Relaxed structures: TaMoN

In TaMoN, one Mo atom in 8 was replaced by Cr, Mn or Fe. All runs used one cell of 24 atoms, in which the atoms and the lattice relaxed.

TaMoN (P4/nmm), relaxed in PBEsol (our DFT code):
{"group": "P4/nmm", "origin": 2, "cell": {"a": 3.065, "c": 7.751}, "sites": [["Mo", "2c", 0.25, 0.25, 0.5969], ["N", "2c", 0.25, 0.25, 0.8753], ["Ta", "2c", 0.25, 0.25, 0.1642]]}

Cr substituting for Mo in TaMoN (P4/nmm), 1 in 8, relaxed in PBEsol (our DFT code):
{"group": "I4mm", "cell": {"a": 6.113, "c": 15.395}, "sites": [["Cr", "2a", 0, 0, 0.2996], ["Mo", "2a", 0, 0, 0.7979], ["Mo", "4b", 0, 0.5, 0.2985], ["Mo", "8c", 0.2467, 0.2467, 0.203], ["N", "2a", 0, 0, 0.4339], ["N", "2a", 0, 0, 0.9374], ["N", "4b", 0, 0.5, 0.4378], ["N", "8c", 0.2494, 0.2494, 0.5626], ["Ta", "2a", 0, 0, 0.0811], ["Ta", "2a", 0, 0, 0.5827], ["Ta", "4b", 0, 0.5, 0.0828], ["Ta", "8c", 0.2482, 0.2482, 0.4167]]}

Cr substituting for Mo in TaMoN (P4/nmm), 1 in 8, relaxed in r2SCAN (VASP):
{"group": "I4mm", "cell": {"a": 6.143, "c": 15.551}, "sites": [["Cr", "2a", 0, 0, 0.2993], ["Mo", "2a", 0, 0, 0.798], ["Mo", "4b", 0, 0.5, 0.2985], ["Mo", "8c", 0.2467, 0.2467, 0.203], ["N", "2a", 0, 0, 0.4352], ["N", "2a", 0, 0, 0.9382], ["N", "4b", 0, 0.5, 0.4384], ["N", "8c", 0.2492, 0.2492, 0.5618], ["Ta", "2a", 0, 0, 0.0823], ["Ta", "2a", 0, 0, 0.5842], ["Ta", "4b", 0, 0.5, 0.084], ["Ta", "8c", 0.2479, 0.2479, 0.4153]]}

Cr substituting for Mo in TaMoN (P4/nmm), 1 in 8, relaxed in HSE06 (our DFT code):
{"group": "I4mm", "cell": {"a": 6.114, "c": 15.442}, "sites": [["Cr", "2a", 0, 0, 0.2991], ["Mo", "2a", 0, 0, 0.7976], ["Mo", "4b", 0, 0.5, 0.2982], ["Mo", "8c", 0.2468, 0.2468, 0.2033], ["N", "2a", 0, 0, 0.4358], ["N", "2a", 0, 0, 0.9378], ["N", "4b", 0, 0.5, 0.4381], ["N", "8c", 0.2494, 0.2494, 0.5623], ["Ta", "2a", 0, 0, 0.082], ["Ta", "2a", 0, 0, 0.5836], ["Ta", "4b", 0, 0.5, 0.0837], ["Ta", "8c", 0.2478, 0.2478, 0.4155]]}

Mn substituting for Mo in TaMoN (P4/nmm), 1 in 8, relaxed in PBEsol (our DFT code):
{"group": "I4mm", "cell": {"a": 6.105, "c": 15.398}, "sites": [["Mn", "2a", 0, 0, 0.3031], ["Mo", "2a", 0, 0, 0.7978], ["Mo", "4b", 0, 0.5, 0.2987], ["Mo", "8c", 0.2462, 0.2462, 0.2026], ["N", "2a", 0, 0, 0.4332], ["N", "2a", 0, 0, 0.937], ["N", "4b", 0, 0.5, 0.4376], ["N", "8c", 0.2493, 0.2493, 0.5625], ["Ta", "2a", 0, 0, 0.0803], ["Ta", "2a", 0, 0, 0.582], ["Ta", "4b", 0, 0.5, 0.0826], ["Ta", "8c", 0.2484, 0.2484, 0.4171]]}

Mn substituting for Mo in TaMoN (P4/nmm), 1 in 8, relaxed in r2SCAN (VASP):
{"group": "I4mm", "cell": {"a": 6.134, "c": 15.562}, "sites": [["Mn", "2a", 0, 0, 0.3029], ["Mo", "2a", 0, 0, 0.7979], ["Mo", "4b", 0, 0.5, 0.2987], ["Mo", "8c", 0.2465, 0.2465, 0.2025], ["N", "2a", 0, 0, 0.4343], ["N", "2a", 0, 0, 0.9382], ["N", "4b", 0, 0.5, 0.4383], ["N", "8c", 0.249, 0.249, 0.5616], ["Ta", "2a", 0, 0, 0.082], ["Ta", "2a", 0, 0, 0.5837], ["Ta", "4b", 0, 0.5, 0.0838], ["Ta", "8c", 0.2484, 0.2484, 0.4157]]}

Mn substituting for Mo in TaMoN (P4/nmm), 1 in 8, relaxed in HSE06 (our DFT code):
{"group": "I4mm", "cell": {"a": 6.108, "c": 15.443}, "sites": [["Mn", "2a", 0, 0, 0.3023], ["Mo", "2a", 0, 0, 0.7977], ["Mo", "4b", 0, 0.5, 0.2983], ["Mo", "8c", 0.2469, 0.2469, 0.2027], ["N", "2a", 0, 0, 0.4351], ["N", "2a", 0, 0, 0.9381], ["N", "4b", 0, 0.5, 0.4379], ["N", "8c", 0.2494, 0.2494, 0.5621], ["Ta", "2a", 0, 0, 0.0821], ["Ta", "2a", 0, 0, 0.5831], ["Ta", "4b", 0, 0.5, 0.0834], ["Ta", "8c", 0.2485, 0.2485, 0.4158]]}

Fe substituting for Mo in TaMoN (P4/nmm), 1 in 8, spin-polarized, relaxed in PBEsol (our DFT code):
{"group": "I4mm", "cell": {"a": 6.101, "c": 15.42}, "sites": [["Fe", "2a", 0, 0, 0.3066], ["Mo", "2a", 0, 0, 0.7979], ["Mo", "4b", 0, 0.5, 0.2986], ["Mo", "8c", 0.2461, 0.2461, 0.2019], ["N", "2a", 0, 0, 0.4337], ["N", "2a", 0, 0, 0.937], ["N", "4b", 0, 0.5, 0.4373], ["N", "8c", 0.2492, 0.2492, 0.5625], ["Ta", "2a", 0, 0, 0.0796], ["Ta", "2a", 0, 0, 0.5815], ["Ta", "4b", 0, 0.5, 0.0822], ["Ta", "8c", 0.2488, 0.2488, 0.4175]]}

Fe substituting for Mo in TaMoN (P4/nmm), 1 in 8, spin-polarized, relaxed in r2SCAN (VASP) (doubtful):
{"group": "I4mm", "cell": {"a": 6.135, "c": 15.636}, "sites": [["Fe", "2a", 0, 0, 0.2995], ["Mo", "2a", 0, 0, 0.7981], ["Mo", "4b", 0, 0.5, 0.2982], ["Mo", "8c", 0.2471, 0.2471, 0.2023], ["N", "2a", 0, 0, 0.4402], ["N", "2a", 0, 0, 0.9385], ["N", "4b", 0, 0.5, 0.4384], ["N", "8c", 0.2497, 0.2497, 0.5618], ["Ta", "2a", 0, 0, 0.0819], ["Ta", "2a", 0, 0, 0.5835], ["Ta", "4b", 0, 0.5, 0.0838], ["Ta", "8c", 0.2477, 0.2477, 0.4153]]}

Fe substituting for Mo in TaMoN (P4/nmm), 1 in 8, spin-polarized, relaxed in HSE06 (our DFT code) (doubtful):
{"group": "I4mm", "cell": {"a": 6.112, "c": 15.534}, "sites": [["Fe", "2a", 0, 0, 0.2978], ["Mo", "2a", 0, 0, 0.7984], ["Mo", "4b", 0, 0.5, 0.2979], ["Mo", "8c", 0.2485, 0.2485, 0.2023], ["N", "2a", 0, 0, 0.4402], ["N", "2a", 0, 0, 0.9387], ["N", "4b", 0, 0.5, 0.438], ["N", "8c", 0.2499, 0.2499, 0.5621], ["Ta", "2a", 0, 0, 0.0823], ["Ta", "2a", 0, 0, 0.5832], ["Ta", "4b", 0, 0.5, 0.0834], ["Ta", "8c", 0.2483, 0.2483, 0.4159]]}
